Relaxed structures from a DFT study of interstitial H in GaN (P63mc)

They can include metastable forms, forms that only their symmetry keeps from distorting, and reference structures, such as a clean host or a free molecule. Many lattices were held, and may come from another functional.

A supercell with the defect (36 Ga, 1 H and 36 N atoms, charge +1), relaxed in r2SCAN:
73
Lattice="9.567 0 0 4.7835 8.2853 0 0 0 10.3854" pbc="T T T"
Ga 3.196 1.85 0.009
Ga 6.376 1.85 0.009
Ga 4.786 4.606 0.004
Ga 7.968 4.606 0.009
Ga 11.172 4.606 0.009
Ga 6.378 7.36 0.008
Ga 9.57 7.367 0.005
Ga 12.762 7.36 0.008
H 9.566 1.845 1.213
N 3.18 1.836 1.962
N 6.382 1.837 1.962
N 4.781 4.601 1.955
N 7.976 4.596 1.962
N 11.154 4.596 1.962
N 6.374 7.37 1.962
N 9.565 7.363 1.956
N 12.755 7.37 1.962
N 9.565 1.84 2.226
Ga 4.781 0.915 2.593
Ga 3.189 3.682 2.599
Ga 6.373 3.682 2.599
Ga 4.781 6.439 2.599
Ga 7.973 6.444 2.593
Ga 11.156 6.444 2.593
Ga 1.645 0.888 2.669
Ga 7.917 0.888 2.669
Ga 9.565 3.742 2.67
N 4.787 0.919 4.545
N 7.978 6.448 4.545
N 11.161 6.448 4.545
N 1.604 0.919 4.611
N 7.969 0.919 4.611
N 3.195 3.686 4.55
N 6.378 3.686 4.55
N 9.57 3.693 4.612
N 4.787 6.443 4.55
Ga 9.57 1.844 5.222
Ga 3.212 1.854 5.192
Ga 6.361 1.854 5.192
Ga 4.786 4.606 5.195
Ga 7.957 4.618 5.192
Ga 11.183 4.618 5.192
Ga 6.382 7.345 5.192
Ga 12.757 7.345 5.192
Ga 9.57 7.367 5.194
N 3.211 1.851 7.141
N 6.351 1.851 7.141
N 7.947 4.615 7.141
N 11.182 4.615 7.141
N 6.377 7.335 7.141
N 12.752 7.335 7.141
N 9.565 1.839 7.238
N 4.781 4.6 7.152
N 9.564 7.362 7.154
Ga 1.666 0.876 7.711
Ga 7.896 0.876 7.71
Ga 9.564 3.765 7.711
Ga 4.781 0.916 7.801
Ga 3.194 3.684 7.797
Ga 6.368 3.684 7.797
Ga 4.781 6.433 7.796
Ga 7.972 6.443 7.801
Ga 11.156 6.443 7.801
N 1.634 0.902 9.699
N 7.939 0.902 9.699
Ga 9.57 1.843 9.692
N 9.57 3.726 9.699
N 4.786 0.925 9.755
N 3.19 3.683 9.751
N 6.383 3.683 9.751
N 4.786 6.449 9.751
N 7.974 6.445 9.755
N 11.166 6.445 9.755

A supercell with the defect (96 Ga, 1 H and 96 N atoms, charge +1), relaxed in r2SCAN:
193
Lattice="12.756 0 0 6.378 11.047 0 0 0 15.5782" pbc="T T T"
Ga 3.197 1.848 0.004
Ga 6.379 1.843 0.002
Ga 9.56 1.849 0.004
Ga 4.786 4.605 0.002
Ga 7.971 4.605 0.002
Ga 11.152 4.607 0.004
Ga 14.361 4.607 0.004
Ga 6.379 7.362 0.002
Ga 9.567 7.365 0.002
Ga 12.757 7.366 0.003
Ga 15.947 7.365 0.002
Ga 7.971 10.116 0.005
Ga 11.163 10.127 0.003
Ga 14.351 10.127 0.003
Ga 17.543 10.117 0.004
H 12.756 1.843 1.203
N 3.183 1.838 1.958
N 6.377 1.842 1.956
N 9.571 1.839 1.958
N 4.779 4.6 1.957
N 7.975 4.6 1.957
N 11.165 4.6 1.958
N 14.346 4.599 1.958
N 6.377 7.368 1.957
N 9.565 7.364 1.956
N 12.755 7.363 1.958
N 15.946 7.363 1.956
N 7.971 10.131 1.959
N 11.16 10.127 1.958
N 14.351 10.126 1.958
N 17.54 10.131 1.958
N 12.755 1.841 2.216
Ga 4.789 0.919 2.6
Ga 7.966 0.919 2.6
Ga 3.189 3.682 2.607
Ga 6.377 3.683 2.598
Ga 9.566 3.682 2.608
Ga 4.784 6.443 2.598
Ga 7.971 6.443 2.598
Ga 11.159 6.45 2.6
Ga 14.353 6.449 2.6
Ga 6.378 9.205 2.608
Ga 9.57 9.2 2.601
Ga 12.756 9.205 2.598
Ga 15.941 9.2 2.6
Ga 1.649 0.888 2.665
Ga 11.105 0.888 2.665
Ga 12.755 3.747 2.665
N 1.604 0.916 4.597
N 4.783 0.922 4.555
N 7.974 0.922 4.555
N 11.153 0.916 4.597
N 3.187 3.681 4.561
N 6.379 3.683 4.552
N 9.57 3.681 4.561
N 12.757 3.693 4.598
N 4.784 6.445 4.552
N 7.973 6.445 4.552
N 11.162 6.443 4.555
N 14.352 6.443 4.555
N 6.379 9.209 4.562
N 9.566 9.207 4.555
N 12.757 9.206 4.551
N 15.947 9.207 4.555
Ga 3.199 1.844 5.216
Ga 6.379 1.843 5.193
Ga 9.558 1.844 5.216
Ga 12.757 1.842 5.219
Ga 4.787 4.605 5.193
Ga 7.971 4.605 5.193
Ga 11.155 4.61 5.216
Ga 14.358 4.61 5.216
Ga 6.379 7.362 5.194
Ga 9.567 7.365 5.193
Ga 12.757 7.367 5.193
Ga 15.947 7.365 5.193
Ga 7.976 10.118 5.216
Ga 11.164 10.127 5.193
Ga 14.35 10.127 5.193
Ga 17.538 10.118 5.216
N 6.377 1.842 7.148
N 4.785 4.604 7.148
N 7.97 4.604 7.148
N 6.377 7.362 7.148
N 9.565 7.364 7.148
N 12.755 7.366 7.148
N 15.945 7.364 7.148
N 11.162 10.125 7.148
N 14.349 10.125 7.147
N 3.19 1.841 7.167
N 9.565 1.841 7.167
N 12.755 1.841 7.172
N 11.16 4.604 7.167
N 14.351 4.604 7.167
N 7.973 10.124 7.167
N 17.538 10.125 7.167
Ga 1.595 0.92 7.802
Ga 4.789 0.917 7.789
Ga 7.966 0.917 7.788
Ga 11.16 0.92 7.802
Ga 3.195 3.686 7.79
Ga 6.377 3.682 7.788
Ga 9.56 3.686 7.79
Ga 12.755 3.683 7.802
Ga 4.783 6.443 7.788
Ga 7.972 6.444 7.788
Ga 11.161 6.451 7.789
Ga 14.35 6.45 7.789
Ga 6.377 9.198 7.79
Ga 9.572 9.202 7.789
Ga 12.755 9.206 7.788
Ga 15.938 9.202 7.788
N 4.79 0.917 9.743
N 7.967 0.917 9.743
N 3.196 3.687 9.743
N 6.379 3.683 9.745
N 9.561 3.687 9.743
N 4.784 6.445 9.745
N 7.974 6.445 9.745
N 11.163 6.452 9.743
N 14.351 6.452 9.743
N 6.379 9.198 9.743
N 9.574 9.203 9.743
N 12.757 9.207 9.746
N 15.939 9.203 9.743
N 1.594 0.922 9.769
N 11.164 0.922 9.769
N 12.757 3.681 9.77
Ga 3.206 1.848 10.366
Ga 6.379 1.843 10.383
Ga 9.551 1.848 10.365
Ga 12.757 1.842 10.396
Ga 4.789 4.606 10.385
Ga 7.968 4.607 10.385
Ga 11.148 4.615 10.365
Ga 14.365 4.615 10.366
Ga 6.379 7.359 10.385
Ga 9.567 7.365 10.383
Ga 12.757 7.368 10.385
Ga 15.946 7.365 10.383
Ga 7.976 10.11 10.365
Ga 11.165 10.126 10.385
Ga 14.349 10.126 10.385
Ga 17.537 10.11 10.365
N 6.377 1.844 12.341
N 3.215 1.851 12.322
N 9.54 1.851 12.321
N 4.785 4.604 12.342
N 7.969 4.604 12.342
N 11.138 4.621 12.322
N 14.372 4.62 12.322
N 6.377 7.36 12.342
N 9.564 7.363 12.341
N 12.755 7.364 12.343
N 15.947 7.363 12.341
N 7.976 10.097 12.322
N 11.161 10.126 12.343
N 14.35 10.126 12.343
N 17.535 10.097 12.321
N 12.755 1.841 12.424
Ga 1.671 0.875 12.895
Ga 11.083 0.875 12.895
Ga 12.755 3.772 12.895
Ga 4.797 0.918 12.983
Ga 7.958 0.918 12.982
Ga 3.197 3.687 12.978
Ga 6.377 3.684 12.983
Ga 9.558 3.687 12.977
Ga 4.784 6.443 12.983
Ga 7.971 6.443 12.983
Ga 11.156 6.457 12.982
Ga 14.355 6.457 12.983
Ga 6.377 9.195 12.978
Ga 9.575 9.195 12.983
Ga 12.756 9.206 12.983
Ga 15.936 9.194 12.982
N 1.632 0.899 14.886
N 4.783 0.922 14.939
N 7.975 0.922 14.939
N 11.126 0.9 14.886
Ga 12.757 1.842 14.874
N 3.186 3.681 14.936
N 6.379 3.683 14.939
N 9.571 3.681 14.935
N 12.756 3.726 14.886
N 4.784 6.445 14.939
N 7.974 6.445 14.939
N 11.163 6.443 14.939
N 14.351 6.443 14.939
N 6.379 9.209 14.936
N 9.566 9.208 14.939
N 12.757 9.207 14.939
N 15.948 9.208 14.939

A supercell with the defect (36 Ga, 1 H and 36 N atoms, charge +1), relaxed in HSE06 with r2SCAN's correction to the forces for the k-mesh:
73
Lattice="9.5511 0 0 4.7755 8.2715 0 0 0 10.3603" pbc="T T T"
Ga 3.19 1.847 0.008
Ga 6.366 1.847 0.008
Ga 4.778 4.598 0.003
Ga 7.955 4.598 0.008
Ga 11.152 4.598 0.008
Ga 6.366 7.349 0.008
Ga 12.741 7.349 0.008
Ga 9.553 7.355 0.004
H 9.551 1.838 1.212
N 3.174 1.833 1.959
N 6.373 1.833 1.959
N 4.773 4.593 1.951
N 7.963 4.588 1.959
N 11.134 4.588 1.959
N 6.364 7.358 1.959
N 9.549 7.35 1.952
N 12.733 7.358 1.959
N 9.549 1.836 2.219
Ga 4.773 0.914 2.586
Ga 3.184 3.676 2.592
Ga 6.363 3.676 2.591
Ga 4.773 6.429 2.591
Ga 7.96 6.433 2.586
Ga 11.138 6.433 2.586
Ga 1.642 0.887 2.663
Ga 7.905 0.887 2.663
Ga 9.549 3.734 2.663
N 4.779 0.918 4.535
N 3.19 3.68 4.54
N 6.367 3.68 4.54
N 4.778 6.432 4.54
N 7.965 6.438 4.535
N 11.143 6.438 4.535
N 1.601 0.918 4.603
N 7.956 0.918 4.603
N 9.554 3.686 4.603
Ga 9.554 1.84 5.211
Ga 3.207 1.85 5.179
Ga 6.349 1.85 5.179
Ga 4.778 4.598 5.181
Ga 7.943 4.61 5.179
Ga 11.164 4.61 5.179
Ga 6.371 7.332 5.179
Ga 12.736 7.332 5.179
Ga 9.553 7.355 5.18
N 3.206 1.848 7.124
N 6.341 1.848 7.124
N 4.773 4.593 7.136
N 7.934 4.608 7.124
N 11.163 4.608 7.124
N 6.366 7.323 7.124
N 12.731 7.323 7.124
N 9.548 7.35 7.138
N 9.549 1.836 7.23
Ga 1.667 0.872 7.691
Ga 7.879 0.872 7.69
Ga 9.549 3.764 7.691
Ga 4.773 0.915 7.781
Ga 3.189 3.679 7.777
Ga 6.358 3.679 7.777
Ga 4.773 6.423 7.777
Ga 7.959 6.433 7.781
Ga 11.138 6.433 7.781
Ga 9.553 1.84 9.646
N 1.629 0.902 9.676
N 4.778 0.924 9.732
N 7.928 0.902 9.676
N 3.184 3.677 9.728
N 6.373 3.677 9.728
N 9.554 3.717 9.676
N 4.778 6.439 9.728
N 7.96 6.435 9.732
N 11.147 6.435 9.732

A supercell with the defect (36 Ga, 1 H and 36 N atoms, charge +1), relaxed in PBEsol with r2SCAN's correction to the forces for the k-mesh:
73
Lattice="9.5416 0 0 4.7708 8.2633 0 0 0 10.3637" pbc="T T T"
Ga 3.188 1.846 0.01
Ga 6.36 1.846 0.01
Ga 4.774 4.593 0.005
Ga 7.947 4.594 0.01
Ga 11.143 4.594 0.01
Ga 6.361 7.34 0.01
Ga 9.545 7.348 0.006
Ga 12.728 7.341 0.01
H 9.539 1.84 1.199
N 3.171 1.831 1.958
N 6.365 1.831 1.958
N 4.768 4.588 1.951
N 7.954 4.584 1.958
N 11.124 4.583 1.958
N 6.357 7.349 1.958
N 9.539 7.343 1.951
N 12.721 7.35 1.958
N 9.539 1.834 2.221
Ga 4.768 0.913 2.588
Ga 3.181 3.672 2.594
Ga 6.356 3.672 2.594
Ga 4.768 6.422 2.594
Ga 7.952 6.427 2.588
Ga 11.127 6.426 2.588
Ga 1.639 0.886 2.664
Ga 7.897 0.886 2.664
Ga 9.539 3.731 2.665
N 4.774 0.917 4.535
N 3.187 3.677 4.54
N 6.361 3.677 4.54
N 4.774 6.426 4.54
N 7.958 6.432 4.535
N 11.132 6.432 4.535
N 1.6 0.917 4.602
N 7.948 0.917 4.603
N 9.545 3.684 4.603
Ga 3.204 1.849 5.181
Ga 6.344 1.849 5.182
Ga 9.545 1.839 5.211
Ga 4.774 4.593 5.184
Ga 7.935 4.607 5.182
Ga 11.153 4.606 5.182
Ga 6.366 7.325 5.181
Ga 9.545 7.348 5.183
Ga 12.723 7.325 5.182
N 3.203 1.847 7.125
N 6.334 1.847 7.126
N 4.768 4.588 7.137
N 7.924 4.603 7.126
N 11.153 4.603 7.126
N 6.359 7.314 7.126
N 9.539 7.343 7.139
N 12.718 7.314 7.125
N 9.539 1.834 7.224
Ga 1.663 0.872 7.694
Ga 7.874 0.873 7.694
Ga 9.539 3.757 7.694
Ga 4.768 0.913 7.785
Ga 3.185 3.675 7.781
Ga 6.351 3.675 7.781
Ga 4.768 6.416 7.781
Ga 7.951 6.426 7.785
Ga 11.127 6.426 7.785
N 1.632 0.899 9.679
N 4.774 0.923 9.734
N 7.918 0.899 9.679
Ga 9.545 1.839 9.663
N 3.182 3.674 9.731
N 6.367 3.674 9.731
N 9.545 3.718 9.679
N 4.774 6.432 9.73
N 7.953 6.429 9.734
N 11.137 6.429 9.734
